Relaxed structures: CoNi3Si8

In CoNi3Si8, a fraction x of the Ni atoms was replaced by Pd. Every composition used one cell of 12 atoms with 3 of these sites, and the atoms and the lattice relaxed.

CoNi2PdSi8 (Pmm2), relaxed in PBEsol (VASP):
{"group": "Pmm2", "cell": {"a": 3.831, "b": 5.494, "c": 7.691}, "sites": [["Co", "1d", 0.5, 0.5, 0.0088], ["Ni", "1a", 0, 0, 0.2495], ["Ni", "1d", 0.5, 0.5, 0.4948], ["Pd", "1a", 0, 0, 0.7462], ["Si", "2g", 0, 0.2584, 0.4878], ["Si", "2g", 0, 0.2602, 0.0098], ["Si", "2h", 0.5, 0.2469, 0.2474], ["Si", "2h", 0.5, 0.2731, 0.7554]]}

CoNiPd2Si8 (Pmmm), relaxed in PBEsol (VASP):
{"group": "Pmmm", "cell": {"a": 3.828, "b": 5.784, "c": 7.674}, "sites": [["Co", "1f", 0.5, 0.5, 0], ["Ni", "1h", 0.5, 0.5, 0.5], ["Pd", "2q", 0, 0, 0.2509], ["Si", "2m", 0, 0.2708, 0], ["Si", "2n", 0, 0.2683, 0.5], ["Si", "4v", 0.5, 0.2704, 0.2463]]}

CoPd3Si8 (Pmmm), relaxed in r2SCAN (VASP):
{"group": "Pmmm", "cell": {"a": 3.898, "b": 5.805, "c": 7.915}, "sites": [["Co", "1f", 0.5, 0.5, 0], ["Pd", "1h", 0.5, 0.5, 0.5], ["Pd", "2q", 0, 0, 0.241], ["Si", "2m", 0, 0.2767, 0], ["Si", "2n", 0, 0.2389, 0.5], ["Si", "4v", 0.5, 0.2647, 0.2339]]}
